Tetragonal KAg2PTe4 from first principles

This crystal was built from KAg2PS4 (I-42m) by replacing S by Te.

r2SCAN: meta-GGA DFT (VASP), gave the structure
HSE06: hybrid DFT (VASP), relaxed for itself
PBEsol: plane-wave DFT (Quantum ESPRESSO), relaxed for itself

Computing times, on virtual CPUs of a shared Intel Xeon server
Method | k-points | One run
r2SCAN (VASP) | 6×6×6 | not given
r2SCAN (GPAW) | 6×6×6 | 2.7 min on 6 CPUs
PBEsol (Quantum ESPRESSO) | 6×6×6 | not given
mBJ (VASP) | 6×6×6 | not given
HSEsol (VASP) | 3×3×3 | not given
HSE06 (VASP) | 3×3×3 | not given
One run is the wall time to compute the 8-atom cell from scratch, at fixed geometry with those k-points, plus any analysis of its bands, orbitals and charges, which differs between methods. Semilocal runs correct the energies, forces and stresses of HSEsol (VASP) and HSE06 (VASP) for a coarse k-mesh, and a single run's time leaves them out.

A machine-learned potential finds that this structure, once disturbed, distorts and gains at least 14 meV per atom. Spin-orbit coupling is left out of the properties listed below, though the crystal holds Te. The formation energy's elemental references include orthorhombic P. The HSE06 k-mesh is coarse, which can put its gap about 0.05 eV off.

The crystal is tetragonal (I-42m). Its primitive cell in extended XYZ format, in Å:
8
Lattice="-3.6921 3.6921 4.757 3.6921 -3.6921 4.757 3.6921 3.6921 -4.757" pbc="T T T"
P 0 0 4.757
Te 1.438 1.438 3.348
Te 1.438 -1.438 6.166
Te 2.254 2.254 -1.409
Te -1.438 1.438 6.166
K 0 0 0
Ag 0 3.692 2.379
Ag 3.692 0 2.379

K has 4 Te at 3.49 Å; Ag has 4 Te at 2.84 Å.

At 0 K, r2SCAN finds a vibration that is very soft or unstable.

Property | Method and value
Band gap (eV) | r2SCAN gives 0.25, HSE06 gives 0.94, PBEsol gives 0.00
Formation energy (eV/atom) | r2SCAN gives −0.263, HSE06 gives −0.293, PBEsol gives −0.125
Volume per atom (Å³) | r2SCAN gives 32.42, HSE06 gives 32.86, PBEsol gives 31.30
Harmonic-mean electron mass (m_e) | HSE06 gives 0.600
Harmonic-mean hole mass (m_e) | HSE06 gives 0.52
Highest TO phonon at Γ (cm⁻¹) | r2SCAN gives 332, PBEsol gives 330

The r2SCAN gap is so narrow that the bands may be crossed or inverted. PBEsol+D3(BJ) in the program VASP disagrees on the volume per atom, giving 28.31 Å³.